Relaxed structures: CsRb3Zn2Sn2

In CsRb3Zn2Sn2, one Zn atom in 8 was replaced by Li, Al or Ga. All runs used one cell of 32 atoms, in which the atoms and the lattice relaxed.

CsRb3Zn2Sn2 (Pm), relaxed in r2SCAN:
{"group": "Pm", "cell": {"a": 6.882, "b": 6.805, "c": 7.359, "beta": 108.91}, "sites": [["Cs", "1a", 0.982, 0, 0.0025], ["Rb", "1a", 0.3197, 0, 0.6767], ["Rb", "1b", 0.0391, 0.5, 0.3434], ["Rb", "1b", 0.7, 0.5, 0.6693], ["Sn", "1a", 0.7266, 0, 0.4229], ["Sn", "1b", 0.2932, 0.5, 0.9308], ["Zn", "2c", 0.5156, 0.2502, 0.1738]]}

Li substituting for Zn in CsRb3Zn2Sn2 (Pm), 1 in 8, spin-polarized, relaxed in r2SCAN:
32
Lattice="-4.6107 6.7829 -6.9758 4.6118 6.7956 6.9885 9.1869 -0.0057 -7.059" pbc="T T T"
Sn 5.023 6.764 -10.086
Zn 6.01 5.198 -8.329
Li 6.074 8.496 -8.274
Cs -4.499 6.811 -7.005
Cs 2.396 6.771 -7.039
Sn 6.965 3.464 -6.645
Sn 7.092 10.185 -6.418
Rb 6.224 0.028 -4.813
Rb 3.572 3.402 -4.754
Rb 10.462 3.392 -4.82
Rb -0.701 6.78 -4.735
Rb 6.275 6.789 -4.691
Rb 10.506 10.139 -4.712
Rb 3.627 10.184 -4.688
Sn 2.833 6.762 -2.973
Sn 9.795 6.69 -2.929
Rb 7.358 3.382 -2.498
Rb 0.506 3.419 -2.43
Rb 0.548 10.202 -2.353
Rb 7.432 10.201 -2.446
Zn 10.639 8.481 -1.279
Zn 3.739 1.729 -1.237
Zn 10.679 4.967 -1.185
Zn 3.745 5.081 -1.238
Zn 3.748 8.449 -1.248
Zn 3.742 11.891 -1.237
Cs 7.051 6.77 -0.031
Cs 0.197 6.788 0.071
Sn 4.702 10.165 0.429
Sn 4.726 3.404 0.464
Rb 3.979 6.777 2.274
Sn 7.468 6.824 4.025

Li substituting for Zn in CsRb3Zn2Sn2 (Pm), 1 in 8, spin-polarized, relaxed in PBEsol:
32
Lattice="-4.6543 6.6734 -6.8653 4.6398 6.6608 6.8636 9.121 -0.0088 -6.8493" pbc="T T T"
Sn 4.885 6.626 -9.865
Zn 5.921 5.104 -8.093
Li 5.975 8.333 -8.056
Cs 2.29 6.653 -6.875
Sn 6.984 3.402 -6.448
Sn 7.091 10.019 -6.245
Rb 3.589 3.342 -4.664
Rb 10.46 3.318 -4.684
Rb 6.136 0.025 -4.631
Rb -0.779 6.665 -4.608
Rb 10.498 9.95 -4.598
Rb 3.622 9.998 -4.611
Rb 6.175 6.67 -4.523
Sn 2.747 6.639 -2.917
Sn 9.68 6.565 -2.833
Rb 7.354 3.317 -2.414
Rb 0.518 3.358 -2.404
Rb 7.422 9.993 -2.368
Rb 0.541 10.019 -2.331
Zn 3.715 1.692 -1.183
Zn 3.718 4.991 -1.186
Zn 3.718 8.292 -1.193
Zn 10.594 8.315 -1.179
Zn 3.706 11.67 -1.188
Zn 10.644 4.888 -1.101
Cs 0.081 0.052 -0.024
Cs 6.984 6.644 0.022
Cs 0.148 6.665 0.062
Sn 4.781 3.339 0.49
Sn 4.758 9.979 0.454
Rb 3.928 6.647 2.285
Sn 7.416 6.677 3.965

Al substituting for Zn in CsRb3Zn2Sn2 (Pm), 1 in 8, spin-polarized, relaxed in r2SCAN:
32
Lattice="-4.5187 6.7336 -7.0765 4.5155 6.7098 7.0546 9.1056 0.0085 -7.2109" pbc="T T T"
Sn 5.177 6.848 -10.183
Al 5.98 8.736 -8.495
Zn 5.988 5.115 -8.434
Cs 2.503 6.759 -7.151
Sn 6.848 3.396 -6.724
Sn 7.01 10.066 -6.482
Rb 10.309 3.385 -4.991
Rb 6.218 0.017 -4.928
Rb 6.246 6.72 -4.856
Rb -0.595 6.759 -4.853
Rb 3.494 3.37 -4.778
Rb 3.545 10.072 -4.812
Rb 10.4 10.059 -4.74
Sn 9.742 6.597 -3.084
Sn 2.838 6.744 -3.05
Rb 7.195 3.393 -2.655
Rb 0.439 10.092 -2.478
Rb 0.477 3.364 -2.415
Rb 7.302 10.073 -2.426
Zn 10.496 4.732 -1.416
Zn 10.508 8.367 -1.388
Zn 3.71 1.659 -1.31
Zn 3.701 5.051 -1.306
Zn 3.694 8.419 -1.285
Zn 3.702 11.753 -1.3
Cs 7.029 6.681 -0.104
Cs 0.125 13.399 -0.077
Cs 0.18 6.749 0.011
Sn 4.645 3.354 0.391
Sn 4.602 10.091 0.461
Rb 3.942 6.698 2.198
Sn 7.37 6.681 3.994

Al substituting for Zn in CsRb3Zn2Sn2 (Pm), 1 in 8, spin-polarized, relaxed in PBEsol:
32
Lattice="-4.5636 6.5818 -6.9912 4.5603 6.563 6.9738 9.0041 0.0061 -7.0034" pbc="T T T"
Sn 4.969 6.669 -10.001
Al 5.88 8.466 -8.284
Zn 5.889 5.027 -8.215
Cs 2.394 6.603 -6.983
Sn 6.843 3.336 -6.526
Sn 6.982 9.835 -6.336
Rb 10.27 3.308 -4.832
Rb 3.488 3.299 -4.7
Rb -0.678 6.607 -4.719
Rb 6.14 6.568 -4.659
Rb 3.528 9.844 -4.734
Rb 10.355 9.833 -4.618
Sn 9.606 6.471 -2.958
Sn 2.743 6.597 -2.983
Rb 7.178 3.301 -2.533
Rb 0.47 3.296 -2.395
Rb 0.445 9.855 -2.439
Rb 7.271 9.856 -2.344
Zn 10.439 4.655 -1.296
Zn 10.454 8.201 -1.255
Zn 3.676 1.619 -1.248
Zn 3.67 4.936 -1.243
Zn 3.669 8.239 -1.223
Zn 3.673 11.491 -1.236
Cs 0.103 13.113 -0.063
Cs 6.957 6.538 -0.026
Cs 0.172 6.584 0.04
Sn 4.691 3.276 0.445
Sn 4.662 9.87 0.513
Rb 3.91 6.547 2.247
Rb 10.658 6.579 2.209
Sn 7.318 6.533 3.971

Ga substituting for Zn in CsRb3Zn2Sn2 (Pm), 1 in 8, spin-polarized, relaxed in r2SCAN:
32
Lattice="-4.478 6.7364 -7.0801 4.4685 6.7098 7.0595 9.0803 0.0035 -7.259" pbc="T T T"
Rb 1.739 6.748 -12.025
Sn 5.235 6.856 -10.215
Zn 5.98 5.067 -8.485
Ga 5.969 8.754 -8.544
Cs 2.554 6.766 -7.189
Cs -4.329 6.699 -7.132
Sn 6.817 3.367 -6.748
Sn 6.946 10.078 -6.527
Rb 10.271 3.374 -5.012
Rb 6.223 6.718 -4.924
Rb -0.55 6.753 -4.9
Rb 3.481 3.363 -4.785
Rb 3.509 10.078 -4.803
Rb 10.339 10.058 -4.785
Sn 9.694 6.6 -3.153
Sn 2.839 6.74 -3.072
Rb 7.184 3.388 -2.656
Rb 0.4 10.089 -2.474
Rb 0.467 3.363 -2.412
Rb 7.239 10.048 -2.444
Zn 10.448 4.782 -1.441
Zn 10.452 8.352 -1.431
Zn 3.699 1.659 -1.324
Zn 3.687 5.05 -1.322
Zn 3.674 8.416 -1.301
Zn 3.682 11.753 -1.313
Cs 7.01 6.678 -0.123
Cs 0.146 6.762 -0.027
Sn 4.616 3.355 0.384
Sn 4.559 10.088 0.454
Rb 3.913 6.701 2.175
Sn 7.323 6.681 3.983

Ga substituting for Zn in CsRb3Zn2Sn2 (Pm), 1 in 8, spin-polarized, relaxed in PBEsol:
32
Lattice="-4.536 6.5921 -6.9842 4.5328 6.5729 6.9664 8.9906 0.0064 -7.0267" pbc="T T T"
Rb 1.569 6.605 -11.713
Sn 5.043 6.683 -9.979
Ga 5.875 8.527 -8.31
Zn 5.884 4.943 -8.238
Cs -4.416 6.565 -7.005
Cs 2.428 6.613 -7.008
Sn 6.831 3.291 -6.513
Sn 6.938 9.881 -6.365
Rb 10.259 3.309 -4.839
Rb -0.636 6.611 -4.75
Rb 3.483 3.295 -4.69
Rb 6.116 6.576 -4.725
Rb 3.508 9.868 -4.718
Rb 10.324 9.853 -4.665
Sn 9.566 6.501 -3.024
Sn 2.745 6.606 -2.996
Rb 7.187 3.318 -2.528
Rb 0.459 3.287 -2.39
Rb 7.236 9.839 -2.364
Rb 0.423 9.879 -2.437
Zn 3.669 1.622 -1.253
Zn 10.417 4.744 -1.314
Zn 3.664 4.945 -1.253
Zn 10.424 8.196 -1.287
Zn 3.658 8.249 -1.232
Zn 3.664 11.508 -1.242
Cs 0.123 6.6 -0.014
Cs 6.954 6.55 -0.037
Sn 4.682 3.284 0.435
Sn 4.65 9.882 0.501
Rb 3.887 6.562 2.22
Sn 7.277 6.544 3.966
